Relaxed structures: Fe3Al

In Fe3Al, one Al atom in 8 was replaced by Ti, Cr or Mo. All runs used one cell of 32 atoms, in which the atoms and the lattice relaxed.

Ti substituting for Al in Fe3Al (Fm-3m), 1 in 8, spin-polarized, relaxed in r2SCAN (VASP) (doubtful):
{"group": "Fm-3m", "cell": {"a": 11.594}, "sites": [["Al", "4a", 0, 0, 0], ["Al", "24d", 0, 0.25, 0.25], ["Fe", "8c", 0.25, 0.25, 0.25], ["Fe", "24e", 0, 0, 0.246], ["Fe", "32f", 0.1239, 0.1239, 0.3761], ["Fe", "32f", 0.1249, 0.1249, 0.1249], ["Ti", "4b", 0, 0, 0.5]]}

Ti substituting for Al in Fe3Al (Fm-3m), 1 in 8, spin-polarized, relaxed in PBEsol (GPAW):
{"group": "Fm-3m", "cell": {"a": 11.384}, "sites": [["Al", "4a", 0, 0, 0], ["Al", "24d", 0, 0.25, 0.25], ["Fe", "8c", 0.25, 0.25, 0.25], ["Fe", "24e", 0, 0, 0.2475], ["Fe", "32f", 0.124, 0.124, 0.376], ["Fe", "32f", 0.1251, 0.1251, 0.1251], ["Ti", "4b", 0, 0, 0.5]]}

Cr substituting for Al in Fe3Al (Fm-3m), 1 in 8, spin-polarized, relaxed in r2SCAN (VASP) (doubtful):
{"group": "Fm-3m", "cell": {"a": 11.553}, "sites": [["Al", "4a", 0, 0, 0], ["Al", "24d", 0, 0.25, 0.25], ["Cr", "4b", 0, 0, 0.5], ["Fe", "8c", 0.25, 0.25, 0.25], ["Fe", "24e", 0, 0, 0.2473], ["Fe", "32f", 0.1223, 0.1223, 0.3777], ["Fe", "32f", 0.1248, 0.1248, 0.1248]]}

Cr substituting for Al in Fe3Al (Fm-3m), 1 in 8, spin-polarized, relaxed in PBEsol (GPAW) (doubtful):
{"group": "Fm-3m", "cell": {"a": 11.341}, "sites": [["Al", "4a", 0, 0, 0], ["Al", "24d", 0, 0.25, 0.25], ["Cr", "4b", 0, 0, 0.5], ["Fe", "8c", 0.25, 0.25, 0.25], ["Fe", "24e", 0, 0, 0.2478], ["Fe", "32f", 0.1218, 0.1218, 0.3782], ["Fe", "32f", 0.1252, 0.1252, 0.1252]]}

Mo substituting for Al in Fe3Al (Fm-3m), 1 in 8, spin-polarized, relaxed in r2SCAN (VASP) (doubtful):
{"group": "Fm-3m", "cell": {"a": 11.58}, "sites": [["Al", "4a", 0, 0, 0], ["Al", "24d", 0, 0.25, 0.25], ["Fe", "8c", 0.25, 0.25, 0.25], ["Fe", "24e", 0, 0, 0.2473], ["Fe", "32f", 0.1243, 0.1243, 0.3757], ["Fe", "32f", 0.1246, 0.1246, 0.1246], ["Mo", "4b", 0, 0, 0.5]]}

Mo substituting for Al in Fe3Al (Fm-3m), 1 in 8, spin-polarized, relaxed in PBEsol (GPAW) (doubtful):
{"group": "Fm-3m", "cell": {"a": 11.381}, "sites": [["Al", "4a", 0, 0, 0], ["Al", "24d", 0, 0.25, 0.25], ["Fe", "8c", 0.25, 0.25, 0.25], ["Fe", "24e", 0, 0, 0.2471], ["Fe", "32f", 0.1242, 0.1242, 0.3758], ["Fe", "32f", 0.1251, 0.1251, 0.1251], ["Mo", "4b", 0, 0, 0.5]]}
